TiAg2Al (P4mm)

This crystal was derived from TiCu2Al (P4mm; itself made from TiCu by substitution) by replacing Cu by Ag.

How was it computed?
Structure relaxed by PBEsol in a DFT program. Relaxed separately: the machine-learned potential PET-OMAD-S.

Computing times, on virtual CPUs of a shared Intel Xeon (Granite Rapids) server
Method | k-points | One run
PBEsol | 13×13×6 | 42 s on 1 CPU
r2SCAN | 13×13×6 | 50 s on 1 CPU
PET-OMAD-S | n/a | under 1 s on 1 CPU
One run is the wall time to compute the 4-atom cell from scratch, at fixed geometry with those k-points, plus any analysis of its bands, orbitals and charges, which differs between methods.

The plasma energy is the unscreened one, from the bands' slopes on the Fermi surface, which was sampled on a fine grid of its own, and not on the k-mesh. It is not the plasmon's energy, which is shifted by transitions between bands. Among metals that have been measured, Drude fits to optical data mostly come within 10% of such values for simple and noble metals. They are up to about 40% lower for transition metals and their compounds, and lower still for strongly correlated ones. The mean over directions is a root mean square. The resistivity is only the part that phonons cause in a perfect, ordered crystal, by the Boltzmann equation with harmonic phonons and no thermal expansion. In tests, half of 39 compounds measured 1.2 to 2 times PBEsol's, in part from their defects. A third measured more, carbides often several times as much, and a few somewhat less. The mean over directions is the inverse of the mean conductivity, and is near a polycrystal's value.

Where are the atoms?
The crystal is tetragonal, P4mm (No. 99), with a = 2.872 Å, c = 7.827 Å. Its sites are Al 1b (1/2, 1/2, 0.623); Ti 1a (0, 0, 0.387); Ag 1a (0, 0, 0.862), 1b (1/2, 1/2, 0.128).

What does the calculation predict?
Property | PBEsol | PET-OMAD-S
Formation energy (eV/atom) | −0.170 | −0.165
Volume per atom (Å³) | 16.14 | 16.11
Resistivity from phonons at 300 K (mean over directions), in μΩ cm | 17.1 | n/a
Drude plasma energy (mean over directions), in eV | 4.74 | n/a

It has no band gap in PBEsol, and the states at the Fermi level are mainly Ti d. The force field EAM disagrees on the volume per atom, giving 17.30 Å³.

What is known of its stability?
At 0 K, PBEsol finds no imaginary vibration in a supercell of 72 atoms.